B5Al2P4As3 (R3m)

This crystal was derived from Ga5Al2P4As3 (R3m; itself made from GaP by substitution) by replacing Ga by B.

How was it computed?
r2SCAN: meta-GGA DFT (our DFT code), gave the structure
PBEsol: plane-wave DFT (our DFT code), relaxed for itself
PET-OMAD-S: machine-learned potential, relaxed for itself

Computing times, on virtual CPUs of a shared AMD EPYC server
Method | k-points | One run
r2SCAN (our DFT code) | 9×9×9 | 2.6 min on 1 CPU
r2SCAN (VASP) | 9×9×9 | not given
PBEsol (our DFT code) | 9×9×9 | 94 s on 1 CPU
HSE06 (our DFT code) | 9×9×9 | 69 s on 16 CPUs
PET-OMAD-S | n/a | under 1 s on 1 CPU
One run is the wall time to compute the 14-atom cell from scratch, at fixed geometry with those k-points, plus any analysis of its bands, orbitals and charges, which differs between methods.

The formation energy's elemental references include orthorhombic P. The hardness isn't simulated, but is estimated as 0.151 times the shear modulus, by Teter's empirical rule. In tests on known covalent crystals, that was typically within 20% of the measured hardness, and at times 50% off. It leaves out the hardening of real samples by alloying, dopants and other defects.

Where are the atoms?
The crystal is trigonal, R3m (No. 160, hexagonal axes), with a = 3.442 Å, c = 60.896 Å. Its sites are Al 3a (0, 0, 0.0027), 3a (0, 0, 0.5709); P 3a (0, 0, 0.7535), 3a (0, 0, 0.4627), 3a (0, 0, 0.6098), 3a (0, 0, 0.3191); B 3a (0, 0, 0.7214), 3a (0, 0, 0.4304), 3a (0, 0, 0.1394), 3a (0, 0, 0.8513), 3a (0, 0, 0.2866); As 3a (0, 0, 0.0432), 3a (0, 0, 0.1736), 3a (0, 0, 0.8853).

What does the calculation predict?
Property | Method and value
Formation energy (eV/atom) | r2SCAN gives −0.188, PBEsol gives −0.116, PET-OMAD-S gives −0.125
Volume per atom (Å³) | r2SCAN gives 14.88, PBEsol gives 14.61, PET-OMAD-S gives 14.65
Bulk modulus (GPa) | PBEsol gives 113, PET-OMAD-S gives 114
Vickers hardness estimate (GPa) | PBEsol gives 9.1, PET-OMAD-S gives 10.6

It has no band gap in r2SCAN. It has none in HSE06 either.

What is known of its stability?
At 0 K, PBEsol finds no imaginary vibration at the zone centre.